Relaxed structures: KAlGeO4

In KAlGeO4, one Ge atom in 6 was replaced by V, Ga or Bi. All runs used one cell of 42 atoms, in which the atoms and the lattice relaxed.

V substituting for Ge in KAlGeO4 (P31c), 1 in 6, spin-polarized, relaxed in PBEsol (VASP):
{"group": "R3", "cell": {"a": 9.111, "c": 27.116}, "sites": [["Al", "3a", 0, 0, 0.1934], ["Al", "3a", 0, 0, 0.5159], ["Al", "3a", 0, 0, 0.8489], ["Al", "9b", 0.0043, 0.6785, 0.0208], ["Ge", "3a", 0, 0, 0.3214], ["Ge", "3a", 0, 0, 0.9767], ["Ge", "9b", 0.0015, 0.6759, 0.1475], ["K", "9b", 0.0001, 0.3349, 0.2497], ["K", "9b", 0.0013, 0.3374, 0.4163], ["O", "3a", 0, 0, 0.2575], ["O", "3a", 0, 0, 0.581], ["O", "3a", 0, 0, 0.9127], ["O", "9b", 0.0064, 0.7121, 0.0842], ["O", "9b", 0.0855, 0.873, 0.6679], ["O", "9b", 0.0861, 0.8751, 0.4954], ["O", "9b", 0.0869, 0.877, 0.3414], ["O", "9b", 0.0882, 0.8752, 0.1754], ["O", "9b", 0.0903, 0.879, 0.8292], ["O", "9b", 0.0952, 0.8822, 0.9946], ["V", "3a", 0, 0, 0.6469]]}

Ga substituting for Ge in KAlGeO4 (P31c), 1 in 6, spin-polarized, relaxed in PBEsol (VASP):
{"group": "R3", "cell": {"a": 9.133, "c": 27.06}, "sites": [["Al", "3a", 0, 0, 0.1939], ["Al", "3a", 0, 0, 0.5155], ["Al", "3a", 0, 0, 0.8485], ["Al", "9b", 0.0023, 0.6788, 0.0204], ["Ga", "3a", 0, 0, 0.6483], ["Ge", "3a", 0, 0, 0.3222], ["Ge", "3a", 0, 0, 0.9766], ["Ge", "9b", 0.0014, 0.6767, 0.1475], ["K", "9b", 0.0022, 0.3311, 0.7485], ["K", "9b", 0.0079, 0.34, 0.252], ["O", "3a", 0, 0, 0.258], ["O", "3a", 0, 0, 0.58], ["O", "3a", 0, 0, 0.9125], ["O", "9b", 0.0051, 0.7151, 0.0841], ["O", "9b", 0.0842, 0.8744, 0.4941], ["O", "9b", 0.0843, 0.8751, 0.342], ["O", "9b", 0.087, 0.8745, 0.176], ["O", "9b", 0.0891, 0.8785, 0.8288], ["O", "9b", 0.0934, 0.8733, 0.6679], ["O", "9b", 0.0958, 0.8831, 0.9944]]}

Bi substituting for Ge in KAlGeO4 (P31c), 1 in 6, spin-polarized, relaxed in PBEsol (VASP):
{"group": "R3", "cell": {"a": 9.253, "c": 26.707}, "sites": [["Al", "3a", 0, 0, 0.1834], ["Al", "3a", 0, 0, 0.5134], ["Al", "3a", 0, 0, 0.8616], ["Al", "9b", 0.0062, 0.681, 0.0208], ["Bi", "3a", 0, 0, 0.6531], ["Ge", "3a", 0, 0, 0.315], ["Ge", "3a", 0, 0, 0.9914], ["Ge", "9b", 0.003, 0.6776, 0.8138], ["K", "9b", 0.0002, 0.335, 0.9142], ["K", "9b", 0.0091, 0.3366, 0.418], ["O", "3a", 0, 0, 0.2493], ["O", "3a", 0, 0, 0.5779], ["O", "3a", 0, 0, 0.9265], ["O", "9b", 0.0126, 0.7232, 0.7497], ["O", "9b", 0.0725, 0.5587, 0.3195], ["O", "9b", 0.0731, 0.8692, 0.3364], ["O", "9b", 0.0787, 0.8713, 0.1622], ["O", "9b", 0.0813, 0.8719, 0.8432], ["O", "9b", 0.0832, 0.8753, 0.4929], ["O", "9b", 0.1023, 0.2077, 0.0127]]}
